Relaxed structures: In2Te3

Films of In2Te3 with (10-11) faces were cut to different thicknesses. Each has the bulk's composition, and bare surfaces. The in-plane lattice was held at the bulk's, and all atoms relaxed.

The (10-11) surface of In2Te3 (R-3c), 6.1 Å film, relaxed in r2SCAN (VASP):
10
Lattice="7.4962 0 0 -3.7481 7.082 0 0 0 18.5688" pbc="T T F"
Te 1.364 4.796 6.556
Te 5.628 1.981 7.454
In 3.591 3.859 7.821
Te -2.375 6.388 8.321
In 0.572 6.616 8.541
In -0.572 2.467 10.027
Te 2.375 2.695 10.248
In 3.905 5.224 10.748
Te 5.617 0.02 11.115
Te -1.364 4.287 12.013

The (10-11) surface of In2Te3 (R-3c), 6.1 Å film, relaxed in PBEsol (VASP):
10
Lattice="7.4418 0 0 -3.7209 7.0031 0 0 0 18.5688" pbc="T T F"
Te 1.211 4.632 6.731
Te 5.605 1.937 7.438
In 3.585 3.834 7.834
Te -2.44 6.398 8.308
In 0.495 6.584 8.604
In -0.495 2.398 9.965
Te 2.44 2.583 10.26
In 3.857 5.147 10.735
Te 5.558 0.042 11.13
Te -1.211 4.35 11.837

The (10-11) surface of In2Te3 (R-3c), 12.2 Å film, relaxed in r2SCAN (VASP):
20
Lattice="7.4962 0 0 -3.7481 7.082 0 0 0 24.6853" pbc="T T F"
Te 1.28 4.54 6.763
Te 5.537 1.979 7.086
In 3.839 4.096 8.006
Te -2.407 6.641 8.066
In 0.411 6.777 8.306
In 0.063 2.992 8.952
Te 2.657 2.615 10.162
Te 1.898 7.006 10.718
Te -1.221 3.909 11.406
In 3.594 4.917 11.846
In 0.154 6.166 12.839
Te 1.221 0.093 13.279
Te 1.85 4.077 13.968
Te 4.839 1.386 14.523
In -0.063 1.01 15.733
In 3.337 4.307 16.379
Te -1.341 4.443 16.619
In -0.091 6.987 16.68
Te 1.959 2.023 17.6
Te 2.468 6.544 17.922

The (10-11) surface of In2Te3 (R-3c), 12.2 Å film, relaxed in PBEsol (VASP):
20
Lattice="7.4418 0 0 -3.7209 7.0031 0 0 0 24.6853" pbc="T T F"
Te 1.192 4.43 6.905
Te 5.465 1.977 7.167
In 3.757 4.051 8.162
In 0.36 6.72 8.361
Te -2.454 6.572 8.662
In 0.054 2.845 9.087
Te 2.662 2.506 10.295
Te 1.875 6.92 10.738
Te -1.197 3.685 11.581
In 3.632 4.897 11.874
In 0.088 6.063 12.811
Te 1.197 0.272 13.105
Te 1.846 4.04 13.948
Te 4.78 1.451 14.391
In -0.054 1.112 15.599
Te -1.267 4.388 16.023
In 3.361 4.24 16.325
In -0.037 6.909 16.523
Te 1.977 1.98 17.519
Te 2.529 6.531 17.78
